Crystal record: NiIn3 (P63/mmc)

This crystal was derived from CuIn3 (C2/m; itself made from In by substitution) by replacing Cu by Ni, then relaxing it anew from a structure of space group P63/mmc.

The geometry is from PBEsol (VASP, 450 eV cutoff) under symmetry constraints. Single-point runs followed with r2SCAN (our DFT code). Values from the machine-learned potential PET-OMat-S and LDA (our DFT code) follow a separate relaxation.

Computing times, on virtual CPUs of a shared Intel Xeon (Granite Rapids) server
Method | k-points | One run
PBEsol (VASP) | 8×8×10 | not given
LDA (our DFT code) | 8×8×10 | 40 s on 1 CPU
r2SCAN (our DFT code) | 8×8×10 | 3.1 min on 1 CPU
PET-OMat-S | n/a | under 1 s on 1 CPU
One run is the wall time to compute the 8-atom cell from scratch, at fixed geometry with those k-points, plus any analysis of its bands, orbitals and charges, which differs between methods.

The cell's proportions changed by 86% as it relaxed. A machine-learned potential finds that this structure, once disturbed, distorts and gains at least 113 meV per atom. The density of states is a broadened average over interpolated bands, and can be 20% or more from the value at the Fermi level itself. The properties listed below are for a state with no moment on Ni.

data_NiIn3
_symmetry_space_group_name_H-M 'P63/mmc'
_symmetry_Int_Tables_number 194
_cell_length_a 8.573
_cell_length_b 8.573
_cell_length_c 2.891
_cell_angle_alpha 90
_cell_angle_beta 90
_cell_angle_gamma 120
loop_
_atom_site_label
_atom_site_fract_x
_atom_site_fract_y
_atom_site_fract_z
Ni1 0.6667 0.3333 0.25
In1 0.1894 0.3788 0.25

Property | Method and value
Formation energy (eV/atom) | PBEsol gives 0.113, PET-OMat-S gives 0.095, LDA gives 0.096
Volume per atom (Å³) | PBEsol gives 23.00, PET-OMat-S gives 24.30, LDA gives 22.10
Density of states at E_F (states/eV per atom) | PBEsol gives 0.52, r2SCAN gives 0.42, LDA gives 0.48

It has no band gap in PBEsol, and the states at the Fermi level are mainly Ni d, In p and In s.

At 0 K, PET-OMat-S finds almost no stiffness against one strain. In PBEsol another structure, of space group Immm, lies 168 meV/atom lower.